Relaxed structures: Li2Sn5

In Li2Sn5, every Sn atom was replaced by Ga, Ge, Cd or Pb. Each began in the structure of Li2Sn5, and the atoms and the lattice relaxed within its symmetry.

Li2Sn5 (P4/mbm), relaxed in AM05 (SIESTA):
{"group": "P4/mbm", "cell": {"a": 10.22, "c": 3.121}, "sites": [["Li", "4h", 0.1747, 0.6747, 0.5], ["Sn", "2d", 0, 0.5, 0], ["Sn", "8i", 0.0691, 0.2045, 0]]}

Li2Ga5 (P4/mbm), relaxed in PBEsol (GPAW):
{"group": "P4/mbm", "cell": {"a": 9.055, "c": 2.803}, "sites": [["Ga", "2d", 0, 0.5, 0], ["Ga", "8i", 0.0551, 0.2025, 0], ["Li", "4h", 0.1839, 0.6839, 0.5]]}

Li2Ga5 (P4/mbm), relaxed in AM05 (SIESTA):
{"group": "P4/mbm", "cell": {"a": 9.051, "c": 2.808}, "sites": [["Ga", "2d", 0, 0.5, 0], ["Ga", "8i", 0.0549, 0.2024, 0], ["Li", "4h", 0.1838, 0.6838, 0.5]]}

Li2Ge5 (P4/mbm), relaxed in PBEsol (GPAW):
{"group": "P4/mbm", "cell": {"a": 9.109, "c": 2.777}, "sites": [["Ge", "2d", 0, 0.5, 0], ["Ge", "8i", 0.0619, 0.2049, 0], ["Li", "4h", 0.1785, 0.6785, 0.5]]}

Li2Ge5 (P4/mbm), relaxed in AM05 (SIESTA):
{"group": "P4/mbm", "cell": {"a": 9.162, "c": 2.797}, "sites": [["Ge", "2d", 0, 0.5, 0], ["Ge", "8i", 0.0624, 0.2054, 0], ["Li", "4h", 0.1785, 0.6785, 0.5]]}

Li2Cd5 (P4/mbm), relaxed in PBEsol (GPAW):
{"group": "P4/mbm", "cell": {"a": 9.652, "c": 2.966}, "sites": [["Cd", "2d", 0, 0.5, 0], ["Cd", "8i", 0.0584, 0.2049, 0], ["Li", "4h", 0.1833, 0.6833, 0.5]]}

Li2Cd5 (P4/mbm), relaxed in AM05 (SIESTA):
{"group": "P4/mbm", "cell": {"a": 9.551, "c": 2.933}, "sites": [["Cd", "2d", 0, 0.5, 0], ["Cd", "8i", 0.0594, 0.2051, 0], ["Li", "4h", 0.1832, 0.6832, 0.5]]}

Li2Pb5 (P4/mbm), unstable to distortion according to a learned potential, relaxed in PBEsol (GPAW):
{"group": "P4/mbm", "cell": {"a": 10.581, "c": 3.261}, "sites": [["Li", "4h", 0.1715, 0.6715, 0.5], ["Pb", "2d", 0, 0.5, 0], ["Pb", "8i", 0.0729, 0.2041, 0]]}

Li2Pb5 (P4/mbm), unstable to distortion according to a learned potential, relaxed in AM05 (SIESTA):
{"group": "P4/mbm", "cell": {"a": 10.673, "c": 3.281}, "sites": [["Li", "4h", 0.1721, 0.6721, 0.5], ["Pb", "2d", 0, 0.5, 0], ["Pb", "8i", 0.0731, 0.2044, 0]]}

Li2Cd5 (P4/mbm), held on the lattice of Li2Sn5, relaxed in r2SCAN (VASP):
{"group": "P4/mbm", "cell": {"a": 10.232, "c": 3.13}, "sites": [["Cd", "2d", 0, 0.5, 0], ["Cd", "8i", 0.0531, 0.2054, 0], ["Li", "4h", 0.1872, 0.6872, 0.5]]}

Li2Cd5 (P4/mbm), held on the lattice of Li2Sn5, relaxed in PBEsol (GPAW):
{"group": "P4/mbm", "cell": {"a": 10.156, "c": 3.106}, "sites": [["Cd", "2d", 0, 0.5, 0], ["Cd", "8i", 0.0544, 0.2052, 0], ["Li", "4h", 0.1853, 0.6853, 0.5]]}

Li2Cd5 (P4/mbm), held on the lattice of Li2Sn5, relaxed in AM05 (SIESTA):
{"group": "P4/mbm", "cell": {"a": 10.218, "c": 3.121}, "sites": [["Cd", "2d", 0, 0.5, 0], ["Cd", "8i", 0.0606, 0.2072, 0], ["Li", "4h", 0.1825, 0.6825, 0.5]]}
